Relaxed structures: TiHf2NbO8

In TiHf2NbO8, a fraction x of the Hf atoms was replaced by Ta. Every composition used one cell of 12 atoms with 2 of these sites, and the atoms and the lattice relaxed.

TiHf2NbO8 (C2/m), spin-polarized, relaxed in PBE (VASP):
{"group": "C2/m", "cell": {"a": 9.621, "b": 6.28, "c": 4.807, "beta": 90.61}, "sites": [["Hf", "4e", 0.25, 0.25, 0], ["Nb", "2c", 0, 0, 0.5], ["O", "4i", 0.1489, 0.5, 0.799], ["O", "4i", 0.1506, 0, 0.7979], ["O", "8j", 0.096, 0.2449, 0.3068], ["Ti", "2d", 0, 0.5, 0.5]]}

TiHf2NbO8 (C2/m), spin-polarized, relaxed in PBEsol+U (our DFT code):
{"group": "C2/m", "cell": {"a": 9.529, "b": 6.329, "c": 4.769, "beta": 90.64}, "sites": [["Hf", "4e", 0.25, 0.25, 0], ["Nb", "2c", 0, 0, 0.5], ["O", "4i", 0.1477, 0.5, 0.8046], ["O", "4i", 0.1538, 0, 0.7922], ["O", "8j", 0.0953, 0.2336, 0.3049], ["Ti", "2d", 0, 0.5, 0.5]]}

TiHf2NbO8 (C2/m), spin-polarized, relaxed in r2SCAN (our DFT code):
{"group": "C2/m", "cell": {"a": 9.542, "b": 6.318, "c": 4.771, "beta": 90.76}, "sites": [["Hf", "4e", 0.25, 0.25, 0], ["Nb", "2c", 0, 0, 0.5], ["O", "4i", 0.1472, 0.5, 0.8004], ["O", "4i", 0.153, 0, 0.7934], ["O", "8j", 0.0956, 0.236, 0.3045], ["Ti", "2d", 0, 0.5, 0.5]]}

TiHf2NbO8 (C2/m), spin-polarized, relaxed in AM05 (SIESTA) (doubtful):
{"group": "C2/m", "cell": {"a": 9.533, "b": 6.222, "c": 4.766, "beta": 90.48}, "sites": [["Hf", "4e", 0.25, 0.25, 0], ["Nb", "2c", 0, 0, 0.5], ["O", "4i", 0.1491, 0, 0.8002], ["O", "4i", 0.1495, 0.5, 0.7966], ["O", "8j", 0.0956, 0.2509, 0.3085], ["Ti", "2d", 0, 0.5, 0.5]]}

TiHfTaNbO8 (P-1), spin-polarized, relaxed in PBEsol+U (our DFT code) (doubtful):
{"group": "P-1", "cell": {"a": 4.733, "b": 5.684, "c": 5.736, "alpha": 113.67, "beta": 90.15, "gamma": 90.31}, "sites": [["Hf", "1c", 0, 0.5, 0], ["Nb", "1d", 0.5, 0, 0], ["O", "2i", 0.1957, 0.3419, 0.6427], ["O", "2i", 0.2075, 0.8557, 0.1699], ["O", "2i", 0.2889, 0.8597, 0.6656], ["O", "2i", 0.3064, 0.3351, 0.1407], ["Ta", "1b", 0, 0, 0.5], ["Ti", "1h", 0.5, 0.5, 0.5]]}

TiHfTaNbO8 (P-1), spin-polarized, relaxed in AM05 (SIESTA) (doubtful):
{"group": "P-1", "cell": {"a": 4.755, "b": 5.665, "c": 5.688, "alpha": 114.59, "beta": 90.17, "gamma": 90.04}, "sites": [["Hf", "1c", 0, 0.5, 0], ["Nb", "1d", 0.5, 0, 0], ["O", "2i", 0.1996, 0.8597, 0.1626], ["O", "2i", 0.2019, 0.3384, 0.6429], ["O", "2i", 0.2944, 0.8461, 0.6506], ["O", "2i", 0.3087, 0.3508, 0.1548], ["Ta", "1b", 0, 0, 0.5], ["Ti", "1h", 0.5, 0.5, 0.5]]}

TiTa2NbO8 (C2/m), unstable to distortion according to a learned potential, relaxed in PBEsol+U (our DFT code):
{"group": "C2/m", "cell": {"a": 9.711, "b": 5.864, "c": 4.833, "beta": 90.45}, "sites": [["Nb", "2c", 0, 0, 0.5], ["O", "4i", 0.1478, 0.5, 0.2063], ["O", "4i", 0.1487, 0, 0.2094], ["O", "8j", 0.1032, 0.2477, 0.7112], ["Ta", "4e", 0.25, 0.25, 0], ["Ti", "2d", 0, 0.5, 0.5]]}

TiTa2NbO8 (C2/m), unstable to distortion according to a learned potential, relaxed in r2SCAN (our DFT code):
{"group": "C2/m", "cell": {"a": 9.66, "b": 5.914, "c": 4.828, "beta": 90.49}, "sites": [["Nb", "2c", 0, 0, 0.5], ["O", "4i", 0.1473, 0, 0.2034], ["O", "4i", 0.1483, 0.5, 0.2062], ["O", "8j", 0.1033, 0.2516, 0.7072], ["Ta", "4e", 0.25, 0.25, 0], ["Ti", "2d", 0, 0.5, 0.5]]}

TiTa2NbO8 (C2/m), unstable to distortion according to a learned potential, relaxed in AM05 (SIESTA):
{"group": "C2/m", "cell": {"a": 9.639, "b": 5.896, "c": 4.813, "beta": 90.62}, "sites": [["Nb", "2c", 0, 0, 0.5], ["O", "4i", 0.1478, 0, 0.2026], ["O", "4i", 0.149, 0.5, 0.2058], ["O", "8j", 0.1023, 0.2527, 0.7058], ["Ta", "4e", 0.25, 0.25, 0], ["Ti", "2d", 0, 0.5, 0.5]]}
